Computed properties of La2Pd2SiGe3 (Amm2)

This crystal was derived from LaPdGe2 (Cmcm) by replacing 25% of the Ge by Si in an ordered pattern.

How was it computed?
r2SCAN: meta-GGA DFT (our DFT code), gave the structure
HSE06: hybrid DFT (our DFT code), relaxed for itself
PBEsol: plane-wave DFT (our DFT code), relaxed for itself
PET-OMat-S: machine-learned potential, relaxed for itself

Computing times, on virtual CPUs of a shared AMD EPYC server
Method | k-points | One run
r2SCAN (our DFT code) | 8×8×8 | 2.9 min on 1 CPU
PBEsol (our DFT code) | 8×8×8 | 1.8 min on 1 CPU
SCAN+rVV10 (VASP) | 8×8×8 | not given
r2SCAN+SOC (our DFT code) | 8×8×8 | 5.1 min on 2 CPUs
HSE06 (our DFT code) | 7×7×7 | 2.1 min on 8 CPUs
PET-OMat-S | n/a | 1.6 s on 1 CPU
One run is the wall time to compute the 8-atom cell from scratch, at fixed geometry with those k-points, plus any analysis of its bands, orbitals and charges, which differs between methods.

HSE06 tends to make a metal's bands too wide and its moments too large, so a GGA is often nearer to measurement. The density of states is a broadened average over interpolated bands, and can be 20% or more from the value at the Fermi level itself.

Where are the atoms?
data_La2Pd2SiGe3
_symmetry_space_group_name_H-M 'Amm2'
_symmetry_Int_Tables_number 38
_cell_length_a 4.348
_cell_length_b 4.411
_cell_length_c 17.353
_cell_angle_alpha 90
_cell_angle_beta 90
_cell_angle_gamma 90
loop_
_atom_site_label
_atom_site_fract_x
_atom_site_fract_y
_atom_site_fract_z
Si1 0 0 0.4631
Ge1 0.5 0 0.5342
Ge2 0 0 0.7508
Ge3 0.5 0 0.2499
Pd1 0 0 0.3253
Pd2 0.5 0 0.6773
La1 0 0 0.1061
La2 0.5 0 0.8933

What is known of its stability?
At 0 K, PET-OMat-S finds no imaginary vibration in a supercell of 32 atoms. Its r2SCAN energy of mixing from LaPdGe2 and LaPdSi2 in the Cmcm structure is +14 meV/atom.

What does the calculation predict?
Property | r2SCAN | HSE06 | PBEsol | PET-OMat-S
Formation energy (eV/atom) | −0.879 | −0.949 | −0.884 | −0.841
Volume per atom (Å³) | 20.80 | 20.64 | 20.21 | 21.07
Bulk modulus (GPa) | n/a | n/a | n/a | 89
Density of states within 0.4 eV of E_F (states/eV per atom) | 0.40 | 0.33 | 0.42 | n/a

It has no band gap in r2SCAN. It has none in HSE06 either.